Crystal record: GaB2N2P (Amm2)

GaB2N2P was built from AlB2N2P (Amm2; itself made from BN by substitution) by replacing Al by Ga.

How was it computed?
We optimised the atoms and lattice with plane-wave r2SCAN+rVV10 in our DFT code, keeping the symmetry. We then ran the hybrid PBE0 (our DFT code) on the result. For comparison we relaxed it with rVV10 (our DFT code).

Computing times, on virtual CPUs of a shared Intel Xeon (Granite Rapids) server
Method | k-points | One run
r2SCAN+rVV10 (our DFT code) | 9×9×4 | 2.8 min on 2 CPUs
r2SCAN+rVV10 (VASP) | 9×9×4 | not given
rVV10 (our DFT code) | 9×9×4 | 2.5 min on 1 CPU
mBJ (VASP) | 9×9×4 | not given
PBE0 (our DFT code) | 5×5×2 | 4.2 min on 2 CPUs
One run is the wall time to compute the 12-atom cell from scratch, at fixed geometry with those k-points, plus any analysis of its bands, orbitals and charges, which differs between methods.

A machine-learned potential finds that this structure, once disturbed, distorts and gains at least 122 meV per atom. The formation energy's elemental references include orthorhombic P.

Where are the atoms?
{"space_group": "Amm2 (No. 38)", "abc_angstrom": [6.802, 2.934, 15.693], "angles": [90, 90, 90], "sites": [["B", "2a", 0, 0, 0.9795], ["B", "2b", 0.5, 0, 0.7016], ["B", "2a", 0, 0, 0.6663], ["B", "2b", 0.5, 0, 0.3378], ["N", "2a", 0, 0, 0.2054], ["N", "2b", 0.5, 0, 0.7936], ["N", "2a", 0, 0, 0.8891], ["N", "2b", 0.5, 0, 0.4272], ["Ga", "2b", 0.5, 0, 0.9944], ["Ga", "2a", 0, 0, 0.3232], ["P", "2a", 0, 0, 0.5468], ["P", "2b", 0.5, 0, 0.1351]]}

What does the calculation predict?
Method | Band gap (eV) | Formation energy (eV/atom) | Volume per atom (Å³) | Harmonic-mean electron mass (m_e)
r2SCAN+rVV10 | 1.20 | −0.311 | 13.05 | 0.385
PBE0 | 2.27 | n/a | n/a | n/a
rVV10 | 1.07 | −0.255 | 13.54 | 0.408

In r2SCAN+rVV10 the gap is indirect; the valence edge is mainly P p; the conduction edge is mainly B p and Ga p.